Computed properties of Co15AgSn4 (P4/mmm)

This crystal was derived from Pd15CuSn4 (P4/mmm) by replacing Cu by Ni, then replacing Ni by Ag, then replacing Pd by Co.

The DFT code relaxed the cell in PBEsol, with the DFT code's soft PAW datasets, plane waves to 420 eV, Gaussian smearing of 0.1 eV. A copy was also relaxed with the hybrid HSE06 and the machine-learned potential PET-OMat-S.

Computing times, on virtual CPUs of a shared AMD EPYC server
Method | k-points | One run
PBEsol | 8×8×2 | 98 s on 2 CPUs
r2SCAN | 8×8×2 | 94 s on 2 CPUs
HSE06 | 8×8×2 | 1.7 min on 16 CPUs
HISS | 8×8×2 | 91 s on 16 CPUs
PET-OMat-S | n/a | under 1 s on 1 CPU
PBEsol+DMFT (w2dynamics) | 10×10×2 | not given
One run is the wall time to compute the 20-atom cell from scratch, at fixed geometry with those k-points, plus any analysis of its bands, orbitals and charges, which differs between methods. DMFT's k-points and times are for primitive cells, which can have fewer atoms, and one run covers its bands and all the iterations of its loop.

HSE06 tends to make a metal's bands too wide and its moments too large, so a GGA is often nearer to measurement. The spins were started parallel, and another order may lie lower.

The crystal is tetragonal (P4/mmm). Its primitive cell in POSCAR format:
Co15AgSn4
1.0
3.6736 0 0
0 3.6736 0
0 0 18.3118
Ag Co Sn
1 15 4
Direct
0.5 0.5 0
0 0 0
0 0.5 0.5
0.5 0 0.5
0 0 0.2002
0 0 0.7998
0 0 0.3997
0 0 0.6003
0 0.5 0.0966
0 0.5 0.9034
0.5 0 0.0966
0.5 0 0.9034
0 0.5 0.2992
0 0.5 0.7008
0.5 0 0.2992
0.5 0 0.7008
0.5 0.5 0.1989
0.5 0.5 0.8011
0.5 0.5 0.3995
0.5 0.5 0.6005

Method | Formation energy (eV/atom) | Spin moment per atom (μB) | Volume per atom (Å³) | Bulk modulus (GPa)
PBEsol | 0.159 | 0.91 | 12.36 | 197
HSE06 | n/a | 1.37 | n/a | n/a
PET-OMat-S | 0.173 | n/a | 12.95 | 144

It has no band gap in PBEsol, and the states at the Fermi level are mainly Co d. It has none in HSE06 or HISS either. Dynamical mean-field theory (PBEsol+DMFT in w2dynamics; U = 7.3 eV and J = 0.88 eV on Co d) describes the paramagnet at 600 K. Such results depend on U and J. The paramagnet is a metal whose quasiparticles are damped, so its mass enhancement is rough. It has a mass enhancement of 2.9 and unscreened d moments of up to 1.3 μB.

At 0 K, PBEsol finds no imaginary vibration at the zone centre, though r2SCAN in a DFT program finds it unstable, with imaginary vibration at the zone centre (down to 119i cm⁻¹). In PBEsol it is unstable against its elements.